Tetragonal NaHg2GaO4 from first principles

This crystal was derived from NaCd2GaO4 (I-42m) by replacing Cd by Hg.

PBEsol: plane-wave DFT (VASP), gave the structure
HSE06: hybrid DFT (VASP), relaxed for itself
MACE-MPA-0: machine-learned potential, relaxed for itself

Computing times, on virtual CPUs of a shared Intel Xeon server
Method | k-points | One run
PBEsol (VASP) | 7×7×7 | 3.1 min on 1 CPU
r2SCAN (VASP) | 7×7×7 | 3.6 min on 2 CPUs
HSE12 (VASP) | 3×3×3 | 3.1 min on 16 CPUs
HSE06 (VASP) | 3×3×3 | 2.2 min on 16 CPUs
MACE-MPA-0 | n/a | under 1 s on 1 CPU
One run is the wall time to compute the 8-atom cell from scratch, at fixed geometry with those k-points, plus any analysis of its bands, orbitals and charges, which differs between methods. Semilocal runs correct the energies, forces and stresses of HSE12 (VASP) and HSE06 (VASP) for a coarse k-mesh, and a single run's time leaves them out.

Spin-orbit coupling is left out of the properties listed below, though the crystal holds Hg. The HSE06 k-mesh is coarse, which can put its gap about 0.1 eV off.

The crystal is tetragonal (I-42m). Its primitive cell in extended XYZ format, in Å:
8
Lattice="-2.6237 2.6237 4.4428 2.6237 -2.6237 4.4428 2.6237 2.6237 -4.4428" pbc="T T T"
O 1.121 -1.121 3.469
O 1.503 1.503 0.974
O -1.121 1.121 3.469
O 1.121 1.121 5.417
Na 0 0 0
Ga 0 0 4.443
Hg 2.624 0 2.221
Hg 0 2.624 2.221

Na has 4 O at 2.34 Å; Ga has 4 O at 1.86 Å; Hg has 4 O at 2.25 Å.

Property | Method and value
Band gap (eV) | PBEsol gives 0.04, HSE06 gives 1.23
Formation energy (eV/atom) | PBEsol gives −1.067, HSE06 gives −1.042, MACE-MPA-0 gives −1.145
Volume per atom (Å³) | PBEsol gives 15.29, HSE06 gives 15.42, MACE-MPA-0 gives 16.10
Bulk modulus (GPa) | PBEsol gives 79, MACE-MPA-0 gives 69
Harmonic-mean electron mass (m_e) | HSE06 gives 0.198
Harmonic-mean hole mass (m_e) | HSE06 gives 0.64

The PBEsol gap is so narrow that the bands may be crossed or inverted. r2SCAN in the program VASP disagrees on the harmonic-mean hole mass, giving 0.32 m_e. The hybrid HSE12 in the program VASP disagrees on the band gap, giving 1.64 eV.

At 0 K, PBEsol finds no imaginary vibration at the zone centre.